Relaxed structures: MnCo8

In MnCo8, every Mn atom was replaced by Nb or Ru. Each began in the structure of MnCo8, and the atoms and the lattice relaxed within its symmetry.

MnCo8 (I4/mmm), spin-polarized, relaxed in PBEsol (Quantum ESPRESSO):
{"group": "I4/mmm", "cell": {"a": 7.428, "c": 3.479}, "sites": [["Co", "8h", 0.1717, 0.1717, 0.5], ["Co", "8i", 0, 0.3385, 0], ["Mn", "2a", 0, 0, 0]]}

NbCo8 (I4/mmm), spin-polarized, relaxed in r2SCAN (VASP):
{"group": "I4/mmm", "cell": {"a": 7.588, "c": 3.59}, "sites": [["Co", "8h", 0.1743, 0.1743, 0.5], ["Co", "8i", 0, 0.3418, 0], ["Nb", "2a", 0, 0, 0]]}

RuCo8 (I4/mmm), spin-polarized, relaxed in r2SCAN (VASP):
{"group": "I4/mmm", "cell": {"a": 7.557, "c": 3.569}, "sites": [["Co", "8h", 0.1711, 0.1711, 0.5], ["Co", "8i", 0, 0.3385, 0], ["Ru", "2a", 0, 0, 0]]}

NbCo8 (I4/mmm), held on the lattice of MnCo8, spin-polarized, relaxed in r2SCAN (VASP):
{"group": "I4/mmm", "cell": {"a": 7.523, "c": 3.544}, "sites": [["Co", "8h", 0.175, 0.175, 0.5], ["Co", "8i", 0, 0.3421, 0], ["Nb", "2a", 0, 0, 0]]}

NbCo8 (I4/mmm), held on the lattice of MnCo8, spin-polarized, relaxed in PBEsol (Quantum ESPRESSO):
{"group": "I4/mmm", "cell": {"a": 7.429, "c": 3.48}, "sites": [["Co", "8h", 0.1747, 0.1747, 0.5], ["Co", "8i", 0, 0.3407, 0], ["Nb", "2a", 0, 0, 0]]}
